Relaxed structures: Mo4SSe6Te

A uniaxial stress strained Mo4SSe6Te along [010]. Positive strain is tensile. Indices refer to the conventional cell of the ordered crystal (Pm). The atoms and the rest of the lattice relaxed, so that the only stress is the imposed one.

Mo4SSe6Te (Pm), +1.5% uniaxial strain along [010], relaxed in PBE+D3(BJ) (VASP):
{"group": "Pm", "cell": {"a": 5.671, "b": 3.338, "c": 12.786, "beta": 90.02}, "sites": [["Mo", "1a", 0.3348, 0, 0.7535], ["Mo", "1a", 0.6734, 0, 0.2407], ["Mo", "1b", 0.1582, 0.5, 0.2401], ["Mo", "1b", 0.8335, 0.5, 0.7538], ["S", "1b", 0.8296, 0.5, 0.1225], ["Se", "1a", 0.3324, 0, 0.1125], ["Se", "1a", 0.6693, 0, 0.8844], ["Se", "1a", 0.6699, 0, 0.6232], ["Se", "1b", 0.1677, 0.5, 0.6238], ["Se", "1b", 0.1686, 0.5, 0.8838], ["Se", "1b", 0.8308, 0.5, 0.3737], ["Te", "1a", 0.332, 0, 0.3878]]}

Mo4SSe6Te (Pm), +3% uniaxial strain along [010], relaxed in PBE+D3(BJ) (VASP):
{"group": "Pm", "cell": {"a": 5.651, "b": 3.388, "c": 12.756, "beta": 90.03}, "sites": [["Mo", "1a", 0.3358, 0, 0.7536], ["Mo", "1a", 0.6724, 0, 0.2407], ["Mo", "1b", 0.1572, 0.5, 0.2402], ["Mo", "1b", 0.8345, 0.5, 0.7538], ["S", "1b", 0.8272, 0.5, 0.1228], ["Se", "1a", 0.33, 0, 0.1127], ["Se", "1a", 0.6716, 0, 0.8842], ["Se", "1a", 0.6721, 0, 0.6234], ["Se", "1b", 0.17, 0.5, 0.6241], ["Se", "1b", 0.171, 0.5, 0.8836], ["Se", "1b", 0.8285, 0.5, 0.3734], ["Te", "1a", 0.3297, 0, 0.3875]]}

Mo4SSe6Te (Pm), +4.5% uniaxial strain along [010], relaxed in PBE+D3(BJ) (VASP):
{"group": "Pm", "cell": {"a": 5.629, "b": 3.437, "c": 12.724, "beta": 90.03}, "sites": [["Mo", "1a", 0.3367, 0, 0.7535], ["Mo", "1a", 0.6716, 0, 0.2407], ["Mo", "1b", 0.1565, 0.5, 0.2402], ["Mo", "1b", 0.8353, 0.5, 0.7538], ["S", "1b", 0.8248, 0.5, 0.1231], ["Se", "1a", 0.3277, 0, 0.1129], ["Se", "1a", 0.6739, 0, 0.8839], ["Se", "1a", 0.6743, 0, 0.6236], ["Se", "1b", 0.1723, 0.5, 0.6242], ["Se", "1b", 0.1732, 0.5, 0.8834], ["Se", "1b", 0.8262, 0.5, 0.3732], ["Te", "1a", 0.3275, 0, 0.3874]]}

Mo4SSe6Te (Pm), +4.5% uniaxial strain along [010], other dimensions held, relaxed in PBE+D3(BJ) (VASP):
{"group": "Pm", "cell": {"a": 5.689, "b": 3.437, "c": 12.818, "beta": 90.02}, "sites": [["Mo", "1a", 0.3362, 0, 0.7535], ["Mo", "1a", 0.6723, 0, 0.2408], ["Mo", "1b", 0.1564, 0.5, 0.2403], ["Mo", "1b", 0.8351, 0.5, 0.7537], ["S", "1b", 0.8262, 0.5, 0.1242], ["Se", "1a", 0.3291, 0, 0.1143], ["Se", "1a", 0.6725, 0, 0.8826], ["Se", "1a", 0.6731, 0, 0.6248], ["Se", "1b", 0.1712, 0.5, 0.6254], ["Se", "1b", 0.172, 0.5, 0.8821], ["Se", "1b", 0.8274, 0.5, 0.3721], ["Te", "1a", 0.3287, 0, 0.386]]}
